Relaxed structures: TiOsP

In TiOsP, every Ti atom was replaced by Hf or Ta. Each began in the structure of TiOsP, and the atoms and the lattice relaxed within its symmetry.

HfOsP (P-62m), relaxed in r2SCAN:
{"group": "P-62m", "cell": {"a": 6.381, "c": 3.837}, "sites": [["Hf", "3f", 0, 0.417, 0], ["Os", "3g", 0, 0.7518, 0.5], ["P", "1a", 0, 0, 0], ["P", "2d", "1/3", "2/3", 0.5]]}

HfOsP (P-62m), relaxed in PBEsol:
{"group": "P-62m", "cell": {"a": 6.359, "c": 3.811}, "sites": [["Hf", "3f", 0, 0.4167, 0], ["Os", "3g", 0, 0.7527, 0.5], ["P", "1a", 0, 0, 0], ["P", "2d", "1/3", "2/3", 0.5]]}

TaOsP (P-62m), relaxed in PBEsol:
{"group": "P-62m", "cell": {"a": 6.141, "c": 3.9}, "sites": [["Os", "3g", 0, 0.7442, 0.5], ["P", "1a", 0, 0, 0], ["P", "2d", "1/3", "2/3", 0.5], ["Ta", "3f", 0, 0.4117, 0]]}

HfOsP (P-62m), held on the lattice of TiOsP, relaxed in r2SCAN:
{"group": "P-62m", "cell": {"a": 6.226, "c": 3.709}, "sites": [["Hf", "3f", 0, 0.4169, 0], ["Os", "3g", 0, 0.7516, 0.5], ["P", "1a", 0, 0, 0], ["P", "2d", "1/3", "2/3", 0.5]]}

HfOsP (P-62m), held on the lattice of TiOsP, relaxed in PBEsol:
{"group": "P-62m", "cell": {"a": 6.21, "c": 3.676}, "sites": [["Hf", "3f", 0, 0.4163, 0], ["Os", "3g", 0, 0.7522, 0.5], ["P", "1a", 0, 0, 0], ["P", "2d", "1/3", "2/3", 0.5]]}
